Relaxed structures from a DFT study of C on As's site in As2Se3 (P21/c)

They can include metastable forms and reference structures, such as a clean host or a free molecule. Learned potentials proposed many of the starting structures, and made any amorphous part.

A periodic cell (As23CSe36, charge -1), relaxed in r2SCAN+rVV10 with forces of up to 0.15 eV/Å left:
60
Lattice="0 9.9959 0 0.1042 0 12.0943 12.9675 0 0.0064" pbc="T T T"
As 3.794 6.754 0.135
As 8.125 6.705 0.162
As 12.433 6.771 0.182
Se 4.494 8.799 1.164
Se 8.767 8.771 1.185
Se 0.138 8.854 1.174
Se 1.929 1.994 1.418
Se 6.237 1.996 1.452
Se 10.605 1.992 1.546
Se 2.273 5.937 1.855
Se 6.604 5.869 1.877
Se 10.954 5.907 1.916
As 1.702 8.072 2.848
As 6.033 8.003 2.856
As 10.335 8.037 2.878
As 0.577 3.025 3.151
As 4.819 2.999 3.176
As 9.201 2.951 3.31
Se 8.552 0.816 4.241
Se 4.208 0.891 4.176
Se 12.523 1.174 4.591
Se 4.612 7 4.572
Se 8.959 7.036 4.618
Se 0.28 7.084 4.566
Se 2.137 3.837 4.777
Se 6.373 3.749 4.869
Se 10.617 3.769 5.06
C 11.794 2.407 5.752
As 7.042 1.694 5.924
As 2.711 1.789 5.884
As 6.026 8.201 6.186
As 1.671 8.295 6.187
As 10.34 8.305 6.219
Se 6.675 6.139 7.229
Se 2.32 6.21 7.199
Se 11.029 6.231 7.225
Se 12.695 3.024 7.287
Se 8.466 2.889 7.514
Se 4.163 2.964 7.489
Se 0.175 9.102 7.923
Se 4.518 9.05 7.897
Se 8.791 9.054 7.942
As 3.894 6.931 8.887
As 8.242 6.913 8.905
As 12.572 6.972 8.93
As 11.34 1.956 9.14
As 2.726 1.991 9.197
As 7.063 1.921 9.282
Se 10.768 4.04 10.22
Se 2.142 4.112 10.171
Se 6.49 4.049 10.256
Se 6.837 7.916 10.633
Se 2.513 7.971 10.613
Se 11.135 7.958 10.647
Se 12.922 1.185 10.835
Se 4.272 1.178 10.884
Se 8.636 1.153 10.958
As 0.643 3.21 11.907
As 4.937 3.214 11.951
As 9.313 3.198 12.002

A periodic cell (As23CSe36, charge +1), relaxed in r2SCAN+rVV10 with forces of up to 0.13 eV/Å left:
60
Lattice="0 9.9959 0 0.1042 0 12.0943 12.9675 0 0.0064" pbc="T T T"
As 8.137 6.746 0.179
As 3.818 6.774 0.155
As 12.486 6.784 0.23
Se 4.486 8.816 1.203
Se 8.784 8.798 1.221
Se 0.149 8.877 1.211
Se 6.277 2.031 1.443
Se 1.802 2.096 1.377
Se 10.565 2.088 1.484
Se 6.611 5.902 1.887
Se 10.953 5.926 1.925
Se 2.301 5.975 1.893
As 6.034 8.015 2.89
As 10.351 8.04 2.902
As 1.717 8.097 2.891
As 0.562 3.278 3.073
As 4.861 3.037 3.171
As 9.164 2.995 3.232
Se 4.263 0.898 4.127
Se 8.622 0.878 4.21
Se 12.639 1.306 4.287
Se 4.619 7.004 4.604
Se 8.989 7.01 4.645
Se 0.315 7.053 4.593
Se 2.167 3.856 4.79
Se 6.406 3.766 4.888
Se 10.651 3.789 5.078
C 11.817 2.433 5.573
As 2.75 1.755 5.822
As 7.043 1.672 5.883
As 1.704 8.217 6.24
As 6.031 8.206 6.208
As 10.432 8.212 6.237
Se 2.389 6.154 7.242
Se 12.542 2.35 7.257
Se 11.056 6.145 7.301
Se 6.704 6.164 7.259
Se 4.138 2.919 7.484
Se 8.429 2.872 7.535
Se 4.531 9.046 7.934
Se 8.869 9.044 7.928
Se 0.204 9.004 7.985
As 3.932 6.933 8.934
As 8.262 6.941 8.942
As 12.624 6.88 8.986
As 2.738 1.91 9.213
As 6.996 1.916 9.251
As 10.913 1.852 9.313
Se 2.045 4.04 10.118
Se 6.463 4.053 10.224
Se 10.644 4.092 10.165
Se 2.522 7.973 10.638
Se 11.173 7.899 10.669
Se 6.855 7.968 10.655
Se 12.732 1.177 10.797
Se 4.284 1.181 10.928
Se 8.656 1.181 10.939
As 0.485 3.252 11.797
As 4.947 3.25 11.956
As 9.205 3.298 11.981

A periodic cell (As23CSe36, net moment 1 μB), relaxed in r2SCAN+rVV10 with forces of up to 0.15 eV/Å left:
60
Lattice="0 9.9959 0 0.1042 0 12.0943 12.9675 0 0.0064" pbc="T T T"
As 3.787 6.748 0.139
As 8.127 6.715 0.162
As 12.434 6.785 0.175
Se 4.467 8.79 1.179
Se 8.76 8.778 1.192
Se 0.118 8.863 1.18
Se 1.827 2.016 1.462
Se 6.256 1.984 1.465
Se 10.606 2.004 1.508
Se 6.602 5.886 1.877
Se 10.944 5.926 1.9
Se 2.256 5.952 1.865
As 6.016 8.005 2.87
As 10.332 8.041 2.878
As 1.685 8.085 2.854
As 4.845 2.999 3.183
As 0.528 3.124 3.172
As 9.232 2.969 3.269
Se 4.223 0.896 4.179
Se 8.657 0.857 4.258
Se 12.626 1.213 4.492
Se 4.604 6.993 4.586
Se 8.963 7.023 4.616
Se 0.278 7.075 4.57
Se 2.144 3.84 4.817
Se 6.406 3.752 4.872
Se 10.677 3.793 5.058
C 11.842 2.444 5.697
As 7.074 1.692 5.907
As 2.724 1.772 5.89
As 6.022 8.19 6.196
As 1.682 8.265 6.192
As 10.349 8.284 6.216
Se 6.681 6.135 7.237
Se 2.333 6.194 7.21
Se 11.033 6.224 7.239
Se 12.696 2.936 7.324
Se 8.469 2.884 7.533
Se 4.147 2.965 7.502
Se 4.52 9.042 7.915
Se 0.178 9.097 7.915
Se 8.805 9.051 7.937
As 3.899 6.931 8.902
As 8.246 6.916 8.912
As 12.579 6.973 8.933
As 11.261 1.913 9.133
As 2.731 1.95 9.215
As 7.056 1.91 9.271
Se 10.746 4.043 10.168
Se 2.102 4.068 10.185
Se 6.484 4.038 10.256
Se 6.839 7.929 10.634
Se 2.506 7.968 10.62
Se 11.132 7.957 10.637
Se 12.888 1.173 10.803
Se 8.641 1.143 10.943
Se 4.264 1.167 10.92
As 0.561 3.22 11.876
As 4.955 3.212 11.966
As 9.297 3.211 11.965

A periodic cell (As23CSe36, charge -1), relaxed in r2SCAN+rVV10:
60
Lattice="0 9.9959 0 0.1042 0 12.0943 12.9675 0 0.0064" pbc="T T T"
As 3.777 6.746 0.135
As 8.129 6.722 0.121
As 12.389 6.712 0.093
Se 0.075 8.812 1.077
Se 8.753 8.798 1.137
Se 4.475 8.797 1.153
Se 1.895 1.897 1.526
Se 6.248 1.962 1.495
Se 10.589 1.999 1.459
Se 6.612 5.884 1.844
Se 10.899 5.913 1.852
Se 2.258 5.961 1.867
As 6.026 8.01 2.833
As 10.321 8.045 2.826
As 1.635 8.098 2.803
As 0.463 2.91 3.234
As 4.811 2.974 3.196
As 9.174 2.999 3.189
Se 4.208 0.879 4.245
Se 8.511 0.896 4.164
Se 12.83 0.809 4.27
Se 0.264 7.031 4.527
Se 8.935 7.004 4.547
Se 4.601 7.026 4.557
Se 10.721 3.696 4.924
Se 2.003 3.779 4.89
Se 6.357 3.794 4.861
As 7.052 1.755 5.911
As 11.372 1.684 6.039
As 2.702 1.762 5.957
As 10.334 8.245 6.146
As 6.015 8.22 6.173
As 1.654 8.251 6.157
Se 2.315 6.18 7.189
Se 6.683 6.157 7.196
Se 11.005 6.176 7.172
Se 4.123 2.976 7.545
Se 8.48 2.951 7.509
Se 12.728 3.098 7.866
Se 4.498 9.043 7.892
Se 0.162 9.078 7.895
Se 8.835 9.055 7.88
As 3.884 6.92 8.871
As 8.257 6.921 8.87
As 12.535 6.942 8.878
As 7.106 1.934 9.239
As 2.698 2.007 9.287
C 11.984 2.758 9.504
Se 10.846 4.13 10.197
Se 6.476 4.032 10.259
Se 2.27 4.112 10.383
Se 2.493 7.949 10.595
Se 6.834 7.918 10.588
Se 11.13 7.977 10.589
Se 12.673 1.498 10.713
Se 8.775 1.158 10.802
Se 4.287 1.146 10.916
As 9.35 3.198 11.885
As 4.96 3.177 11.974
As 0.728 3.261 12.071

A periodic cell (As23CSe36, charge +1), relaxed in r2SCAN+rVV10:
60
Lattice="0 9.9959 0 0.1042 0 12.0943 12.9675 0 0.0064" pbc="T T T"
As 12.44 6.783 0.14
As 8.125 6.733 0.154
As 3.769 6.76 0.151
Se 0.096 8.87 1.121
Se 4.455 8.804 1.182
Se 8.762 8.802 1.169
Se 10.593 2.07 1.434
Se 1.807 2.006 1.528
Se 6.307 1.974 1.486
Se 6.598 5.899 1.869
Se 10.938 5.93 1.87
Se 2.235 5.968 1.879
As 10.335 8.049 2.847
As 1.659 8.107 2.837
As 6.008 8.02 2.859
As 9.128 3.13 3.112
As 4.855 3.001 3.165
As 0.411 3.005 3.308
Se 4.253 0.901 4.202
Se 8.642 0.976 4.154
Se 12.736 0.901 4.338
Se 0.286 7.035 4.556
Se 4.593 7.027 4.579
Se 8.938 7.026 4.569
Se 6.41 3.823 4.834
Se 2.039 3.753 4.926
Se 10.615 3.861 4.896
As 10.944 1.676 5.817
As 7.032 1.772 5.884
As 2.77 1.716 5.954
As 1.679 8.233 6.194
As 6.02 8.207 6.192
As 10.372 8.184 6.181
Se 6.653 6.141 7.229
Se 11.054 6.144 7.234
Se 2.34 6.171 7.22
Se 8.454 2.917 7.504
Se 4.174 2.963 7.548
Se 12.619 2.55 7.726
Se 4.517 9.05 7.918
Se 8.857 8.998 7.901
Se 0.165 9.057 7.922
As 3.892 6.943 8.909
As 8.223 6.896 8.903
As 12.594 6.938 8.926
As 7.102 1.859 9.247
As 2.785 1.97 9.304
C 11.949 2.645 9.446
Se 10.812 4.027 9.98
Se 6.531 3.999 10.22
Se 2.231 4.099 10.348
Se 6.829 7.918 10.619
Se 2.5 7.988 10.623
Se 11.14 7.95 10.611
Se 12.732 1.482 10.693
Se 8.797 1.104 10.811
Se 4.329 1.155 10.966
As 9.332 3.162 11.847
As 5.027 3.215 11.965
As 0.65 3.354 12.058

A periodic cell (As23CSe36, atomic moments summing to 0.6 μB), relaxed in r2SCAN+rVV10:
60
Lattice="0 9.9959 0 0.1042 0 12.0943 12.9675 0 0.0064" pbc="T T T"
As 3.771 6.749 0.118
As 8.117 6.725 0.121
As 12.417 6.764 0.104
Se 0.084 8.852 1.093
Se 4.457 8.791 1.162
Se 8.746 8.791 1.15
Se 1.828 1.926 1.513
Se 6.299 1.959 1.506
Se 10.626 2.011 1.466
Se 6.599 5.887 1.844
Se 10.923 5.911 1.84
Se 2.239 5.953 1.842
As 6.004 8.001 2.846
As 10.318 8.027 2.829
As 1.64 8.084 2.803
As 4.848 2.976 3.193
As 9.192 3.015 3.189
As 0.45 2.965 3.274
Se 4.241 0.879 4.237
Se 8.592 0.894 4.184
Se 12.818 0.888 4.366
Se 0.261 7.038 4.532
Se 4.587 7.002 4.562
Se 8.931 6.999 4.555
Se 2.055 3.781 4.895
Se 6.405 3.783 4.854
Se 10.702 3.768 4.938
As 7.074 1.742 5.908
As 2.756 1.759 5.964
As 11.254 1.721 6.065
As 1.655 8.246 6.162
As 6.005 8.202 6.171
As 10.315 8.233 6.162
Se 6.658 6.145 7.211
Se 2.314 6.187 7.201
Se 11.014 6.19 7.194
Se 8.479 2.943 7.518
Se 4.166 2.99 7.557
Se 12.718 3.011 7.743
Se 8.804 9.049 7.888
Se 0.158 9.107 7.883
Se 4.503 9.065 7.888
As 3.885 6.947 8.873
As 8.227 6.923 8.879
As 12.549 6.982 8.889
As 7.11 1.903 9.244
As 2.76 1.997 9.293
C 11.981 2.721 9.442
Se 10.834 4.096 10.095
Se 6.511 4.013 10.259
Se 2.245 4.095 10.383
Se 6.815 7.926 10.6
Se 2.498 7.983 10.595
Se 11.123 7.984 10.599
Se 12.682 1.47 10.66
Se 8.775 1.158 10.833
Se 4.315 1.158 10.944
As 9.378 3.191 11.896
As 5.007 3.191 11.995
As 0.658 3.276 12.053

A periodic cell (As47CSe72, charge -1), relaxed in r2SCAN+rVV10:
120
Lattice="0.1042 9.9959 12.0943 -0.1042 9.9959 -12.0943 -12.9675 9.9959 -0.0064" pbc="T T T"
Se -2.517 11.994 -10.596
Se -6.458 15.911 -10.249
As -11.392 18.048 -9.241
As -3.915 12.996 -8.852
Se -4.552 10.881 -7.906
Se -0.213 10.839 -7.817
Se -12.778 17.006 -7.519
Se -8.448 17.013 -7.524
Se -6.677 13.792 -7.219
Se -2.341 13.693 -7.138
As -6.014 11.749 -6.16
As -10.367 21.764 -6.141
As -1.683 11.686 -6.024
As -2.729 8.242 -5.931
As -7.045 18.235 -5.923
As -11.395 18.251 -5.915
Se -2.077 6.181 -4.876
Se -10.724 16.192 -4.876
Se -6.387 16.183 -4.875
Se -2.069 16.196 -4.901
Se -4.594 12.964 -4.574
Se -8.944 22.988 -4.563
Se -8.939 12.983 -4.548
Se -4.24 9.08 -4.215
Se -0.342 13.122 -4.247
Se -12.903 19.095 -4.197
Se -8.558 19.079 -4.204
Se -4.24 19.088 -4.202
As -4.837 6.964 -3.217
As -0.519 6.974 -3.204
As -9.154 16.964 -3.205
As -4.814 16.965 -3.205
As -0.52 16.964 -3.205
As -5.971 11.94 -2.85
As -10.352 11.975 -2.828
As -10.361 22.03 -2.813
As -6.022 21.968 -2.843
C -1.09 12.765 -2.607
Se -2.225 14.138 -1.907
Se -2.299 4.088 -1.828
Se -10.944 14.085 -1.816
Se -6.587 14.053 -1.844
Se -10.802 24.142 -1.734
Se -6.241 7.977 -1.489
Se -1.935 7.979 -1.485
Se -10.557 17.984 -1.486
Se -6.222 17.969 -1.477
Se -1.915 17.994 -1.48
Se -0.389 11.517 -1.398
Se -4.337 11.164 -1.262
Se -0.14 1.192 -1.162
Se -8.79 11.184 -1.163
Se -8.763 21.173 -1.184
Se -4.455 21.18 -1.17
As -3.733 13.214 -0.222
As -3.803 3.232 -0.101
As -12.46 13.23 -0.096
As -8.11 13.232 -0.131
As -8.117 23.203 -0.105
As -12.314 23.277 -0.04
As -4.846 6.759 0.118
As -0.536 6.761 0.111
As -4.827 16.737 0.126
As -0.531 16.734 0.115
As -9.176 16.753 0.125
As -9.168 26.756 0.135
Se -12.86 18.837 1.104
Se -8.512 8.818 1.178
Se -4.199 8.815 1.161
Se -8.494 18.802 1.166
Se -4.187 18.791 1.178
Se -12.861 28.791 1.172
Se -2.354 12.015 1.426
Se -11.083 11.999 1.514
Se -6.737 11.998 1.486
Se -11.016 21.912 1.5
Se -6.709 21.975 1.496
Se -10.703 15.943 1.846
Se -6.351 15.892 1.838
Se -2.048 15.894 1.835
Se -2.029 5.916 1.851
Se -10.675 25.927 1.864
As -6.942 8.032 2.845
As -2.63 8.037 2.834
As -6.937 18.009 2.841
As -2.611 18.012 2.846
As -11.292 18.078 2.805
As -3.776 13.012 3.145
As -8.143 13.017 3.203
As -12.423 22.964 3.198
As -8.13 22.989 3.204
As -12.525 12.959 3.257
Se -8.756 10.916 4.22
Se -4.382 10.911 4.181
Se -0.074 10.875 4.233
Se -8.719 20.883 4.227
Se -12.68 17.044 4.539
Se -4.019 7.022 4.566
Se -8.36 17.007 4.56
Se -4.025 17.002 4.564
Se -2.223 13.799 4.84
Se -10.956 13.797 4.903
Se -6.556 13.801 4.856
Se -10.884 23.784 4.881
As -5.895 11.757 5.905
As -1.6 11.758 5.925
As -10.225 21.745 5.945
As -2.626 8.261 6.163
As -6.96 18.231 6.167
As -11.281 18.253 6.158
Se -10.639 16.196 7.211
Se -6.315 16.18 7.218
Se -4.513 12.989 7.521
Se -0.203 12.981 7.53
Se -12.789 19.09 7.888
Se -8.467 19.082 7.891
As -9.068 16.966 8.889
As -1.604 11.971 9.261
Se -6.505 14.081 10.265
Se -10.464 17.983 10.62

A periodic cell (As47CSe72, charge +1), relaxed in r2SCAN+rVV10:
120
Lattice="0.1042 9.9959 12.0943 -0.1042 9.9959 -12.0943 -12.9675 9.9959 -0.0064" pbc="T T T"
Se -2.532 12.062 -10.612
Se -6.437 15.899 -10.245
As -11.356 18.019 -9.234
As -3.981 13.099 -8.943
Se -4.466 10.949 -7.902
Se -0.357 10.913 -7.782
Se -12.764 16.991 -7.525
Se -8.432 17.001 -7.518
Se -6.688 13.81 -7.225
Se -2.472 13.851 -7.18
As -2.115 11.674 -6.277
As -6.07 11.756 -6.181
As -10.304 21.727 -6.149
As -2.718 8.202 -5.921
As -11.379 18.216 -5.908
As -7.032 18.224 -5.919
Se -2.064 6.154 -4.878
Se -10.706 16.165 -4.872
Se -6.38 16.176 -4.866
Se -2.016 16.191 -4.869
Se -4.643 12.923 -4.583
Se -8.949 12.961 -4.557
Se -8.909 23.001 -4.573
Se -0.464 12.59 -4.383
Se -4.235 9.055 -4.214
Se -12.902 19.04 -4.195
Se -8.547 19.07 -4.202
Se -4.197 19.067 -4.194
As -4.833 6.944 -3.211
As -0.496 6.926 -3.197
As -9.146 16.958 -3.2
As -4.811 16.958 -3.199
As -0.459 16.998 -3.194
As -6 21.949 -2.862
As -6.02 11.901 -2.836
As -10.366 11.957 -2.825
As -10.278 21.996 -2.827
C -1.122 12.671 -2.658
Se -2.25 14.037 -2.076
Se -2.287 4.096 -1.872
Se -6.59 14.037 -1.872
Se -10.945 14.075 -1.819
Se -10.864 24.114 -1.792
Se -6.221 7.97 -1.479
Se -1.91 7.962 -1.487
Se -10.555 17.984 -1.488
Se -6.215 17.97 -1.48
Se -1.897 17.976 -1.477
Se -0.331 11.495 -1.427
Se -4.357 11.133 -1.25
Se -0.152 1.195 -1.155
Se -8.796 11.181 -1.152
Se -8.722 21.185 -1.172
Se -4.437 21.189 -1.177
As -3.807 3.273 -0.159
As -3.74 13.153 -0.197
As -12.485 13.247 -0.109
As -8.116 13.241 -0.141
As -8.067 23.235 -0.121
As -12.393 23.352 -0.054
As -4.82 6.753 0.126
As -0.509 6.761 0.116
As -4.821 16.746 0.125
As -9.174 16.752 0.123
As -0.484 16.786 0.134
As -9.143 26.755 0.124
Se -12.851 18.841 1.111
Se -8.492 8.805 1.186
Se -4.188 8.807 1.176
Se -8.487 18.799 1.162
Se -4.166 18.793 1.175
Se -12.814 28.824 1.194
Se -2.356 12.008 1.428
Se -11.091 21.988 1.442
Se -6.715 12.026 1.471
Se -6.693 21.986 1.493
Se -11.137 12.025 1.55
Se -6.338 15.901 1.842
Se -1.998 15.899 1.836
Se -10.659 25.906 1.845
Se -2.004 5.924 1.859
Se -10.694 15.949 1.853
As -2.601 8.045 2.839
As -6.935 18.014 2.844
As -2.602 18.002 2.847
As -11.27 18.083 2.809
As -6.923 8.016 2.853
As -8.116 13.035 3.195
As -3.781 13.031 3.175
As -12.482 23.006 3.217
As -8.137 23.008 3.185
As -12.56 13.018 3.273
Se -8.717 10.919 4.199
Se -4.367 10.908 4.168
Se -0.09 10.886 4.199
Se -8.722 20.896 4.195
Se -12.656 17.047 4.544
Se -3.994 7.026 4.571
Se -8.351 17.002 4.559
Se -4.013 16.988 4.561
Se -2.22 13.801 4.85
Se -10.981 13.765 4.949
Se -6.524 13.799 4.851
Se -10.883 23.784 4.858
As -5.88 11.743 5.898
As -1.596 11.746 5.925
As -10.235 21.737 5.924
As -2.585 8.238 6.169
As -6.945 18.221 6.161
As -11.251 18.254 6.158
Se -10.616 16.198 7.211
Se -6.305 16.169 7.213
Se -4.493 12.975 7.506
Se -0.189 12.97 7.518
Se -12.757 19.112 7.887
Se -8.444 19.081 7.887
As -9.043 16.97 8.886
As -1.599 11.963 9.246
Se -6.484 14.078 10.228
Se -10.434 17.993 10.618

A periodic cell (As47CSe72, atomic moments summing to 0.5 μB), relaxed in r2SCAN+rVV10:
120
Lattice="0.1042 9.9959 12.0943 -0.1042 9.9959 -12.0943 -12.9675 9.9959 -0.0064" pbc="T T T"
Se -2.511 12.003 -10.576
Se -6.458 15.9 -10.236
As -11.37 18.025 -9.23
As -3.906 13.011 -8.839
Se -4.508 10.889 -7.866
Se -0.22 10.89 -7.726
Se -12.773 17.001 -7.512
Se -8.445 17.009 -7.51
Se -6.678 13.797 -7.198
Se -2.368 13.772 -7.117
As -6.024 11.746 -6.15
As -10.321 21.768 -6.133
As -1.779 11.727 -6.019
As -2.748 8.221 -5.916
As -11.392 18.235 -5.902
As -7.053 18.237 -5.908
Se -2.082 6.178 -4.862
Se -10.725 16.184 -4.861
Se -6.386 16.19 -4.859
Se -2.06 16.226 -4.875
Se -4.603 12.946 -4.558
Se -8.952 12.979 -4.54
Se -8.914 23.009 -4.548
Se -0.361 13.038 -4.345
Se -4.258 9.071 -4.201
Se -12.906 19.096 -4.195
Se -8.566 19.087 -4.191
Se -4.244 19.102 -4.186
As -4.846 6.958 -3.196
As -0.514 6.977 -3.196
As -9.153 16.967 -3.195
As -4.816 16.976 -3.192
As -0.501 16.995 -3.188
As -5.986 11.932 -2.823
As -10.361 11.976 -2.808
As -10.311 22.007 -2.814
As -6.004 21.975 -2.828
C -1.12 12.705 -2.648
Se -2.226 14.097 -1.981
Se -2.283 4.103 -1.815
Se -10.942 14.089 -1.789
Se -6.574 14.058 -1.835
Se -10.857 24.116 -1.767
Se -6.241 7.984 -1.468
Se -1.933 7.98 -1.477
Se -10.566 17.988 -1.481
Se -6.229 17.977 -1.469
Se -1.916 17.999 -1.463
Se -0.377 11.472 -1.425
Se -4.337 11.161 -1.237
Se -8.742 21.183 -1.164
Se -4.444 21.188 -1.151
Se -0.141 1.192 -1.14
Se -8.788 11.191 -1.145
As -3.704 13.19 -0.194
As -3.789 3.245 -0.093
As -12.466 13.231 -0.075
As -8.101 13.237 -0.118
As -8.089 23.221 -0.094
As -12.398 23.287 -0.065
As -4.847 6.759 0.135
As -0.536 6.764 0.123
As -4.843 16.742 0.136
As -9.187 16.757 0.131
As -0.52 16.771 0.138
As -9.165 26.757 0.138
Se -12.861 18.837 1.118
Se -8.51 8.811 1.194
Se -4.2 8.813 1.178
Se -8.509 18.802 1.176
Se -4.191 18.789 1.19
Se -12.838 28.81 1.199
Se -6.717 12.007 1.493
Se -2.344 12.009 1.451
Se -11.076 21.954 1.465
Se -6.703 21.988 1.512
Se -11.1 12.002 1.556
Se -2.03 15.899 1.849
Se -2.028 5.919 1.867
Se -10.713 15.947 1.855
Se -6.367 15.899 1.85
Se -10.68 25.906 1.856
As -2.622 8.044 2.846
As -11.287 18.082 2.819
As -6.937 8.023 2.857
As -6.948 18.018 2.851
As -2.622 18.008 2.86
As -8.119 13.027 3.211
As -3.774 13.029 3.173
As -12.466 22.991 3.214
As -8.13 23.002 3.22
As -12.522 12.992 3.292
Se -8.721 10.919 4.229
Se -4.366 10.915 4.189
Se -0.084 10.885 4.228
Se -8.723 20.89 4.228
Se -4.014 7.034 4.583
Se -8.365 17.011 4.572
Se -4.035 16.99 4.575
Se -12.68 17.052 4.553
Se -10.933 13.806 4.928
Se -6.535 13.805 4.868
Se -2.218 13.803 4.861
Se -10.892 23.785 4.874
As -5.876 11.761 5.92
As -1.593 11.76 5.946
As -10.236 21.747 5.948
As -2.627 8.278 6.18
As -6.963 18.234 6.176
As -11.28 18.26 6.17
Se -10.635 16.207 7.223
Se -6.322 16.184 7.232
Se -4.496 12.995 7.535
Se -0.2 12.989 7.548
Se -12.783 19.115 7.899
Se -8.467 19.091 7.899
As -9.061 16.976 8.897
As -1.602 11.976 9.281
Se -6.482 14.095 10.278
Se -10.453 17.996 10.632

A periodic cell (As23CSe36, charge +1), relaxed in HSE06:
60
Lattice="0 9.9959 0 0.1042 0 12.0943 12.9675 0 0.0064" pbc="T T T"
As 8.124 6.745 0.16
As 3.774 6.762 0.152
As 12.451 6.789 0.151
Se 0.088 8.855 1.144
Se 4.449 8.799 1.183
Se 8.756 8.795 1.183
Se 1.752 2.018 1.546
Se 6.297 2.016 1.5
Se 10.591 2.094 1.452
Se 6.595 5.931 1.859
Se 2.232 5.985 1.853
Se 10.943 5.956 1.864
As 1.654 8.095 2.824
As 10.331 8.053 2.843
As 6 8.03 2.855
As 9.135 3.141 3.125
As 4.856 3.022 3.177
As 0.398 3.031 3.317
Se 4.266 0.938 4.213
Se 8.657 1.007 4.163
Se 12.707 0.949 4.347
Se 4.611 7.035 4.574
Se 8.959 7.037 4.565
Se 0.294 7.071 4.555
Se 6.415 3.807 4.834
Se 2.046 3.749 4.917
Se 10.612 3.87 4.89
As 10.939 1.707 5.814
As 7.04 1.768 5.869
As 2.781 1.732 5.951
As 1.684 8.222 6.199
As 6.016 8.198 6.191
As 10.365 8.183 6.192
Se 2.338 6.173 7.219
Se 6.65 6.153 7.227
Se 11.044 6.154 7.233
Se 8.429 2.904 7.494
Se 4.167 2.943 7.557
Se 12.614 2.518 7.73
Se 0.167 9.019 7.912
Se 4.508 9.024 7.897
Se 8.844 8.975 7.898
As 3.889 6.935 8.894
As 8.218 6.888 8.893
As 12.589 6.921 8.918
As 7.114 1.844 9.245
As 2.8 1.962 9.308
C 11.961 2.638 9.446
Se 10.822 3.994 9.991
Se 6.537 3.967 10.208
Se 2.228 4.06 10.364
Se 6.849 7.901 10.615
Se 11.159 7.915 10.611
Se 2.513 7.954 10.615
Se 12.743 1.489 10.685
Se 8.764 1.11 10.839
Se 4.348 1.161 10.954
As 9.34 3.154 11.848
As 5.043 3.205 11.949
As 0.639 3.345 12.052

A periodic cell (As23CSe36, charge -1), relaxed in HSE06:
60
Lattice="0 9.9959 0 0.1042 0 12.0943 12.9675 0 0.0064" pbc="T T T"
As 3.78 6.748 0.139
As 8.124 6.736 0.131
As 12.387 6.723 0.096
Se 0.069 8.803 1.085
Se 8.75 8.795 1.147
Se 4.47 8.792 1.153
Se 1.88 1.903 1.543
Se 6.228 1.979 1.503
Se 10.587 2.029 1.459
Se 6.601 5.916 1.834
Se 10.887 5.944 1.829
Se 2.249 5.994 1.851
As 6.02 8.021 2.825
As 1.627 8.11 2.792
As 10.319 8.054 2.817
As 0.473 2.921 3.242
As 4.818 2.986 3.198
As 9.181 3.005 3.186
Se 8.513 0.921 4.164
Se 12.839 0.848 4.293
Se 4.205 0.92 4.253
Se 8.95 7.046 4.547
Se 0.282 7.07 4.526
Se 4.621 7.041 4.55
Se 10.725 3.67 4.921
Se 2.021 3.762 4.889
Se 6.361 3.787 4.852
As 7.05 1.761 5.895
As 2.694 1.756 5.961
As 11.378 1.691 6.059
As 1.652 8.237 6.176
As 6.012 8.207 6.18
As 10.34 8.237 6.162
Se 2.312 6.176 7.193
Se 6.678 6.16 7.198
Se 11.001 6.172 7.168
Se 8.443 2.939 7.501
Se 4.099 2.94 7.557
Se 12.713 3.09 7.866
Se 4.495 9.021 7.881
Se 8.822 9.023 7.872
Se 0.147 9.057 7.88
As 3.876 6.918 8.86
As 8.247 6.913 8.861
As 12.527 6.938 8.864
As 7.116 1.909 9.24
As 2.7 1.999 9.306
C 11.991 2.756 9.506
Se 10.877 4.123 10.215
Se 6.497 3.992 10.265
Se 2.268 4.094 10.378
Se 2.512 7.926 10.595
Se 6.852 7.899 10.586
Se 11.14 7.952 10.582
Se 12.683 1.515 10.709
Se 8.745 1.151 10.825
Se 4.298 1.15 10.909
As 9.361 3.185 11.866
As 4.968 3.168 11.962
As 0.745 3.245 12.061

A periodic cell (As23CSe36, net moment 1 μB), relaxed in HSE06:
60
Lattice="0 9.9959 0 0.1042 0 12.0943 12.9675 0 0.0064" pbc="T T T"
As 8.107 6.736 0.134
As 3.767 6.758 0.135
As 12.417 6.765 0.116
Se 0.08 8.835 1.103
Se 4.453 8.789 1.169
Se 8.747 8.782 1.161
Se 1.794 1.942 1.536
Se 6.267 1.991 1.507
Se 10.6 2.021 1.482
Se 6.584 5.91 1.833
Se 10.914 5.939 1.832
Se 2.226 5.973 1.833
As 6.005 8.01 2.835
As 10.319 8.039 2.824
As 1.642 8.091 2.792
As 4.844 2.99 3.201
As 9.192 3.021 3.206
As 0.435 2.966 3.289
Se 4.234 0.914 4.241
Se 8.576 0.924 4.198
Se 12.825 0.897 4.381
Se 8.951 7.019 4.548
Se 0.286 7.063 4.526
Se 4.608 7.021 4.553
Se 2.049 3.767 4.89
Se 6.39 3.782 4.858
Se 10.695 3.759 4.945
As 7.053 1.748 5.9
As 2.736 1.753 5.955
As 11.26 1.726 6.057
As 1.664 8.234 6.165
As 6.009 8.191 6.172
As 10.33 8.214 6.165
Se 6.66 6.15 7.21
Se 2.315 6.187 7.201
Se 11.005 6.178 7.196
Se 8.447 2.917 7.513
Se 4.126 2.948 7.564
Se 12.688 2.977 7.752
Se 4.498 9.021 7.874
Se 8.803 9.009 7.869
Se 0.156 9.06 7.869
As 3.881 6.93 8.869
As 8.223 6.91 8.872
As 12.541 6.96 8.876
As 7.121 1.886 9.258
As 2.756 1.964 9.31
C 11.953 2.676 9.449
Se 10.867 4.065 10.113
Se 6.528 3.986 10.262
Se 2.218 4.051 10.373
Se 2.511 7.948 10.592
Se 6.839 7.909 10.595
Se 11.139 7.945 10.593
Se 12.678 1.456 10.663
Se 8.767 1.134 10.841
Se 4.324 1.146 10.938
As 9.392 3.159 11.876
As 0.644 3.248 12.037
As 5.006 3.178 11.967
